Relaxed structures: La2Pt4InSi3

Biaxial strain was applied to La2Pt4InSi3 in the (001) plane. Positive strain is tensile. Indices refer to the conventional cell of the ordered crystal (P-4m2). The atoms and the rest of the lattice relaxed, so that the only stress is the imposed one.

La2Pt4InSi3 (P-4m2), -1% biaxial strain in the (001) plane, relaxed in r2SCAN (VASP):
{"group": "P-4m2", "cell": {"a": 4.291, "c": 10.412}, "sites": [["In", "1c", 0.5, 0.5, 0.5], ["La", "2g", 0, 0.5, 0.2448], ["Pt", "1a", 0, 0, 0], ["Pt", "1b", 0.5, 0.5, 0], ["Pt", "2g", 0, 0.5, 0.6484], ["Si", "1d", 0, 0, 0.5], ["Si", "2g", 0, 0.5, 0.8787]]}

La2Pt4InSi3 (P-4m2), -1% biaxial strain in the (001) plane, relaxed in PBEsol (VASP):
{"group": "P-4m2", "cell": {"a": 4.259, "c": 10.348}, "sites": [["In", "1c", 0.5, 0.5, 0.5], ["La", "2g", 0, 0.5, 0.245], ["Pt", "1a", 0, 0, 0], ["Pt", "1b", 0.5, 0.5, 0], ["Pt", "2g", 0, 0.5, 0.6479], ["Si", "1d", 0, 0, 0.5], ["Si", "2g", 0, 0.5, 0.8778]]}

La2Pt4InSi3 (P-4m2), +1% biaxial strain in the (001) plane, relaxed in r2SCAN (VASP):
{"group": "P-4m2", "cell": {"a": 4.378, "c": 10.161}, "sites": [["In", "1c", 0.5, 0.5, 0.5], ["La", "2g", 0, 0.5, 0.2454], ["Pt", "1a", 0, 0, 0], ["Pt", "1b", 0.5, 0.5, 0], ["Pt", "2g", 0, 0.5, 0.6449], ["Si", "1d", 0, 0, 0.5], ["Si", "2g", 0, 0.5, 0.8796]]}

La2Pt4InSi3 (P-4m2), +1% biaxial strain in the (001) plane, relaxed in PBEsol (VASP):
{"group": "P-4m2", "cell": {"a": 4.345, "c": 10.093}, "sites": [["In", "1c", 0.5, 0.5, 0.5], ["La", "2g", 0, 0.5, 0.2458], ["Pt", "1a", 0, 0, 0], ["Pt", "1b", 0.5, 0.5, 0], ["Pt", "2g", 0, 0.5, 0.6443], ["Si", "1d", 0, 0, 0.5], ["Si", "2g", 0, 0.5, 0.8789]]}

La2Pt4InSi3 (P-4m2), +2% biaxial strain in the (001) plane, relaxed in r2SCAN (VASP):
{"group": "P-4m2", "cell": {"a": 4.422, "c": 10.031}, "sites": [["In", "1c", 0.5, 0.5, 0.5], ["La", "2g", 0, 0.5, 0.2457], ["Pt", "1a", 0, 0, 0], ["Pt", "1b", 0.5, 0.5, 0], ["Pt", "2g", 0, 0.5, 0.6435], ["Si", "1d", 0, 0, 0.5], ["Si", "2g", 0, 0.5, 0.8811]]}

La2Pt4InSi3 (P-4m2), +2% biaxial strain in the (001) plane, relaxed in PBEsol (VASP):
{"group": "P-4m2", "cell": {"a": 4.388, "c": 9.965}, "sites": [["In", "1c", 0.5, 0.5, 0.5], ["La", "2g", 0, 0.5, 0.2461], ["Pt", "1a", 0, 0, 0], ["Pt", "1b", 0.5, 0.5, 0], ["Pt", "2g", 0, 0.5, 0.6428], ["Si", "1d", 0, 0, 0.5], ["Si", "2g", 0, 0.5, 0.8802]]}

La2Pt4InSi3 (P-4m2), +2% biaxial strain in the (001) plane, other dimensions held, relaxed in r2SCAN (VASP):
{"group": "P-4m2", "cell": {"a": 4.422, "c": 10.285}, "sites": [["In", "1c", 0.5, 0.5, 0.5], ["La", "2g", 0, 0.5, 0.2446], ["Pt", "1a", 0, 0, 0], ["Pt", "1b", 0.5, 0.5, 0], ["Pt", "2g", 0, 0.5, 0.6454], ["Si", "1d", 0, 0, 0.5], ["Si", "2g", 0, 0.5, 0.8803]]}

La2Pt4InSi3 (P-4m2), +2% biaxial strain in the (001) plane, other dimensions held, relaxed in PBEsol (VASP):
{"group": "P-4m2", "cell": {"a": 4.388, "c": 10.217}, "sites": [["In", "1c", 0.5, 0.5, 0.5], ["La", "2g", 0, 0.5, 0.2449], ["Pt", "1a", 0, 0, 0], ["Pt", "1b", 0.5, 0.5, 0], ["Pt", "2g", 0, 0.5, 0.6448], ["Si", "1d", 0, 0, 0.5], ["Si", "2g", 0, 0.5, 0.8795]]}
